Cs2SrZnBr6 (I4/m)

Cs2SrZnBr6 was derived from Cs2PbZnBr6 (I4/m; itself made from CsPbBr3 by substitution) by replacing Pb by Sr.

How was it computed?
We optimised the atoms and lattice with plane-wave PBE in VASP, keeping the symmetry. We then ran the hybrid HSE06@PBE (GPAW) on the result. For comparison we relaxed it with the machine-learned potential PET-OMat-S+D3(BJ).

Computing times, on virtual CPUs of a shared server
Method | k-points | One run
PBE (VASP) | 4×4×4 | not given
HSE06@PBE (GPAW) | 3×3×3 | 3.3 min on 4 CPUs
PET-OMat-S+D3(BJ) | n/a | under 1 s on 1 CPU
One run is the wall time to compute the 10-atom cell from scratch, at fixed geometry with those k-points, plus any analysis of its bands, orbitals and charges, which differs between methods.

The formation energy's elemental references include the Br2 molecule.

Where are the atoms?
The crystal is tetragonal (I4/m). Its primitive cell in POSCAR format:
Cs2SrZnBr6
1.0
-3.9934 3.9934 5.7244
3.9934 -3.9934 5.7244
3.9934 3.9934 -5.7244
Zn Br Cs Sr
1 6 2 1
Direct
0 0 0
0.2351 0.2351 0
0.7649 0.7649 0
0.74 0.2062 0.9461
0.26 0.7938 0.0539
0.2062 0.26 0.4662
0.7938 0.74 0.5338
0.75 0.25 0.5
0.25 0.75 0.5
0.5 0.5 0

Sr has 6 Br at 3.03 Å; Zn has 6 Br at 2.65 to 2.69 Å.

What does the calculation predict?
Property | Method and value
Band gap (eV) | PBE gives 2.80, HSE06@PBE gives 3.96
Formation energy (eV/atom) | PBE gives −1.689, PET-OMat-S+D3(BJ) gives −1.872
Volume per atom (Å³) | PBE gives 36.51, PET-OMat-S+D3(BJ) gives 34.94
Bulk modulus (GPa) | PET-OMat-S+D3(BJ) gives 24
Harmonic-mean electron mass (m_e) | PBE gives 0.347

In PBE the gap is direct; the valence edge is mainly Br p.

What is known of its stability?
At 0 K, PET-OMat-S+D3(BJ) finds a vibration that is very soft or unstable.